Relaxed structures: Hf3TaS2Se6

One point defect at a time was put into Hf3TaS2Se6: Se-on-S antisite; Se vacancy (next to 1 Hf and 2 Ta); Hf vacancy (next to 4 S and 2 Se). The perfect cell has 36 atoms. Its lattice was held, and the atoms relaxed.

A neutral Se-on-S antisite in Hf3TaS2Se6 (P2/m), 36-atom cell, relaxed in r2SCAN+D3(BJ):
36
Lattice="-0.2003 0 8.7949 8.8473 0 -0.0441 0 10.9279 0" pbc="T T T"
Ta 4.415 5.464 -0.021
Se 1.833 1.825 0.273
Se 1.834 5.464 0.263
Se 1.833 9.103 0.273
Se 4.803 0 1.798
Se 4.808 3.646 1.798
Se 4.808 7.282 1.798
Hf 2.157 0 2.179
Hf 2.161 3.645 2.178
Hf 2.161 7.283 2.178
S 8.515 0 2.594
S 8.514 3.651 2.576
S 8.514 7.277 2.576
Se 2.543 1.827 4.06
Se 2.537 5.464 4.068
Se 2.543 9.101 4.06
Hf 8.744 1.842 4.332
Hf 8.743 5.464 4.348
Hf 8.744 9.086 4.332
Se 6.11 1.815 4.683
Se 6.1 5.464 4.679
Se 6.11 9.113 4.683
S 0.125 3.65 6.156
S 0.125 7.278 6.156
Se 0.245 0 6.278
Hf 6.467 0 6.58
Hf 6.486 3.644 6.566
Hf 6.486 7.284 6.566
Se 3.837 3.642 6.948
Se 3.837 7.286 6.948
Se 3.828 0 6.952
Se 6.803 1.829 8.485
Se 6.807 5.464 8.475
Se 6.803 9.099 8.485
Ta 4.221 1.821 8.77
Ta 4.221 9.107 8.77

A neutral Se-on-S antisite in Hf3TaS2Se6 (P2/m), 36-atom cell, relaxed in rVV10:
36
Lattice="-0.2543 0 8.8427 8.9028 0 -0.0974 0 11.0591 0" pbc="T T T"
Ta 4.441 5.53 -0.044
Se 1.819 1.849 0.239
Se 1.818 5.53 0.226
Se 1.819 9.21 0.239
Se 4.84 0 1.803
Se 4.846 3.691 1.807
Se 4.846 7.369 1.807
Hf 2.152 0 2.17
Hf 2.155 3.689 2.172
Hf 2.155 7.37 2.172
S 8.535 0 2.542
S 8.534 3.697 2.523
S 8.534 7.362 2.523
Se 2.551 1.849 4.084
Se 2.546 5.53 4.095
Se 2.551 9.21 4.084
Hf 8.769 1.866 4.296
Hf 8.772 5.53 4.32
Hf 8.769 9.193 4.296
Se 6.09 5.53 4.65
Se 6.099 1.836 4.653
Se 6.099 9.223 4.653
S 0.105 3.693 6.199
S 0.105 7.366 6.199
Se 0.233 0 6.328
Hf 6.473 0 6.581
Hf 6.494 3.689 6.569
Hf 6.494 7.37 6.569
Se 3.793 0 6.944
Se 3.801 3.686 6.937
Se 3.801 7.373 6.937
Se 6.821 1.851 8.516
Se 6.825 5.53 8.507
Se 6.821 9.208 8.516
Ta 4.198 1.847 8.791
Ta 4.198 9.212 8.791

A neutral Se vacancy (next to 1 Hf and 2 Ta) in Hf3TaS2Se6 (P2/m), 36-atom cell, relaxed in r2SCAN+D3(BJ):
35
Lattice="-0.2003 0 8.7949 8.8473 0 -0.0441 0 10.9279 0" pbc="T T T"
Ta 4.382 5.464 0.041
Se 1.909 1.86 0.219
Ta 4.43 2.272 0.179
Ta 4.43 8.656 0.179
Se 1.909 9.068 0.219
Se 1.763 5.464 0.259
Se 4.749 0 1.522
Se 4.825 3.771 2.028
Se 4.825 7.157 2.028
Hf 2.184 0 2.109
Hf 2.117 3.706 2.163
Hf 2.117 7.222 2.163
S 8.529 0 2.542
S 8.457 3.656 2.548
S 8.457 7.272 2.548
Se 2.525 1.808 4.038
Se 2.525 9.12 4.038
Se 2.515 5.464 4.081
Hf -0.074 1.879 4.292
Hf -0.074 9.049 4.292
Hf 8.716 5.464 4.366
Se 6.11 1.757 4.745
Se 6.087 5.464 4.717
Se 6.11 9.171 4.745
S 0.28 0 6.116
S 0.123 3.632 6.124
S 0.123 7.296 6.124
Hf 6.818 0 6.502
Hf 6.464 3.665 6.612
Hf 6.464 7.263 6.612
Se 3.822 3.669 6.924
Se 3.822 7.259 6.924
Se 6.714 1.795 8.463
Se 6.833 5.464 8.492
Se 6.714 9.133 8.463

A neutral Se vacancy (next to 1 Hf and 2 Ta) in Hf3TaS2Se6 (P2/m), 36-atom cell, relaxed in rVV10:
35
Lattice="-0.2543 0 8.8427 8.9028 0 -0.0974 0 11.0591 0" pbc="T T T"
Ta 4.401 5.53 0.009
Se 1.896 1.874 0.179
Ta 4.456 2.291 0.154
Se 1.744 5.53 0.213
Ta 4.456 8.768 0.154
Se 1.896 9.185 0.179
Se 4.793 0 1.539
Se 4.86 3.814 2.029
Se 4.86 7.245 2.029
Hf 2.186 0 2.106
Hf 2.107 3.753 2.153
Hf 2.107 7.306 2.153
S 8.556 0 2.493
S 8.478 3.701 2.497
S 8.478 7.358 2.497
Se 2.538 1.832 4.067
Se 2.528 5.53 4.104
Se 2.538 9.227 4.067
Hf -0.095 1.903 4.308
Hf 8.746 5.53 4.346
Hf -0.095 9.156 4.308
Se 6.1 1.778 4.713
Se 6.08 5.53 4.69
Se 6.1 9.281 4.713
S 0.264 0 6.162
S 0.1 3.675 6.171
S 0.1 7.384 6.171
Hf 6.83 0 6.491
Hf 6.465 3.708 6.618
Hf 6.465 7.351 6.618
Se 3.782 3.707 6.91
Se 3.782 7.352 6.91
Se 6.727 1.811 8.492
Se 6.843 5.53 8.525
Se 6.727 9.248 8.492

A neutral Hf vacancy (next to 4 S and 2 Se) in Hf3TaS2Se6 (P2/m), 36-atom cell, relaxed in r2SCAN+D3(BJ):
35
Lattice="-0.2003 0 8.7949 8.8473 0 -0.0441 0 10.9279 0" pbc="T T T"
Se 1.866 1.822 0.273
Se 1.875 5.466 0.283
Se 1.88 9.099 0.281
Se 4.793 3.63 1.796
Se 4.765 7.261 1.808
Se 4.802 10.92 1.798
Hf 2.05 7.267 2.212
Hf 2.023 0.019 2.254
Hf 2.013 3.587 2.264
S 8.519 3.673 2.546
S 8.524 10.835 2.538
S 8.493 7.257 2.615
Se 2.669 1.804 4.035
Se 2.541 5.45 4.065
Se 2.543 9.086 4.063
Hf 8.742 5.333 4.351
Hf 8.742 9.194 4.351
Se 5.967 1.804 4.712
Se 6.095 5.45 4.682
Se 6.093 9.086 4.683
S 0.143 7.257 6.132
S 0.117 3.673 6.201
S 0.112 10.835 6.209
Hf 6.613 0.019 6.493
Hf 6.623 3.587 6.483
Hf 6.586 7.267 6.535
Se 3.871 7.261 6.939
Se 3.834 10.92 6.949
Se 3.843 3.63 6.951
Se 6.77 1.822 8.474
Se 6.761 5.466 8.464
Se 6.756 9.099 8.466
Ta 4.218 2.01 8.771
Ta 4.218 5.614 8.771
Ta 4.218 9.314 8.771

A neutral Hf vacancy (next to 4 S and 2 Se) in Hf3TaS2Se6 (P2/m), 36-atom cell, relaxed in rVV10:
35
Lattice="-0.2543 0 8.8427 8.9028 0 -0.0974 0 11.0591 0" pbc="T T T"
Se 1.849 1.843 0.231
Se 1.859 5.53 0.241
Se 1.864 9.209 0.239
Se 4.825 3.675 1.806
Se 4.797 7.349 1.818
Se 4.834 11.052 1.809
Hf 2.003 0.019 2.243
Hf 2.032 7.353 2.197
Hf 1.991 3.625 2.254
S 8.526 3.713 2.494
S 8.532 10.962 2.486
S 8.509 7.34 2.568
Se 2.653 1.823 4.058
Se 2.548 5.511 4.082
Se 2.55 9.194 4.081
Hf 8.77 5.39 4.322
Hf 8.77 9.308 4.322
Se 5.984 1.823 4.683
Se 6.09 5.511 4.66
Se 6.087 9.194 4.661
S 0.111 3.713 6.247
S 0.129 7.34 6.174
S 0.105 10.962 6.256
Hf 6.634 0.019 6.499
Hf 6.647 3.625 6.487
Hf 6.606 7.353 6.544
Se 3.813 3.675 6.936
Se 3.841 7.349 6.923
Se 3.804 11.052 6.933
Se 6.788 1.843 8.511
Se 6.778 5.53 8.501
Se 6.774 9.209 8.503
Ta 4.192 2.051 8.792
Ta 4.192 5.696 8.792
Ta 4.192 9.441 8.792
